Relaxed structures: AgTlSSe

In AgTlSSe, a fraction x of the Ag atoms was replaced by Na. Every composition used one cell of 8 atoms with 2 of these sites, and the atoms and the lattice relaxed.

AgTlSSe (I212121), relaxed in HSE06 (our DFT code):
{"group": "I2_12_12_1", "cell": {"a": 5.992, "b": 6.126, "c": 11.957}, "sites": [["Ag", "4c", 0, 0.25, 0.6095], ["S", "4b", 0.25, 0.4878, 0], ["Se", "4a", 0.2393, 0, 0.75], ["Tl", "4c", 0, 0.25, 0.1248]]}

AgTlSSe (I212121), relaxed in LDA (CP2K):
{"group": "I2_12_12_1", "cell": {"a": 5.858, "b": 5.972, "c": 11.888}, "sites": [["Ag", "4c", 0, 0.25, 0.6104], ["S", "4b", 0.25, 0.4963, 0.5], ["Se", "4a", 0.224, 0, 0.75], ["Tl", "4c", 0, 0.25, 0.1248]]}

NaAgTl2S2Se2 (C2), relaxed in PBEsol (our DFT code):
{"group": "C2", "cell": {"a": 8.552, "b": 11.804, "c": 5.982, "beta": 132.41}, "sites": [["Ag", "2a", 0, 0.6432, 0], ["Na", "2b", 0, 0.8503, 0.5], ["S", "4c", 0.2291, 0.2455, 0.9618], ["Se", "4c", 0.2399, 0.5088, 0.4773], ["Tl", "2a", 0, 0.1216, 0], ["Tl", "2b", 0, 0.3763, 0.5]]}

NaAgTl2S2Se2 (C2), relaxed in HSE06 (our DFT code):
{"group": "C2", "cell": {"a": 8.727, "b": 11.747, "c": 6.13, "beta": 133.27}, "sites": [["Ag", "2a", 0, 0.641, 0], ["Na", "2b", 0, 0.8538, 0.5], ["S", "4c", 0.2238, 0.2467, 0.9613], ["Se", "4c", 0.2427, 0.5065, 0.493], ["Tl", "2a", 0, 0.124, 0], ["Tl", "2b", 0, 0.3749, 0.5]]}

NaAgTl2S2Se2 (C2), relaxed in LDA (CP2K):
{"group": "C2", "cell": {"a": 8.459, "b": 11.741, "c": 5.884, "beta": 132.11}, "sites": [["Ag", "2a", 0, 0.6436, 0], ["Na", "2b", 0, 0.8519, 0.5], ["S", "4c", 0.2309, 0.2459, 0.9656], ["Se", "4c", 0.2398, 0.5082, 0.4723], ["Tl", "2a", 0, 0.1201, 0], ["Tl", "2b", 0, 0.3762, 0.5]]}

NaTlSSe (I212121), relaxed in HSE06 (our DFT code):
{"group": "I2_12_12_1", "cell": {"a": 6.48, "b": 6.615, "c": 11.2}, "sites": [["Na", "4c", 0, 0.25, 0.6087], ["S", "4b", 0.25, 0.4616, 0], ["Se", "4a", 0.2302, 0, 0.25], ["Tl", "4c", 0, 0.25, 0.1229]]}

NaTlSSe (I212121), relaxed in LDA (CP2K):
{"group": "I2_12_12_1", "cell": {"a": 6.42, "b": 6.611, "c": 10.721}, "sites": [["Na", "4c", 0, 0.25, 0.6062], ["S", "4b", 0.25, 0.4669, 0], ["Se", "4a", 0.2396, 0, 0.25], ["Tl", "4c", 0, 0.25, 0.1241]]}
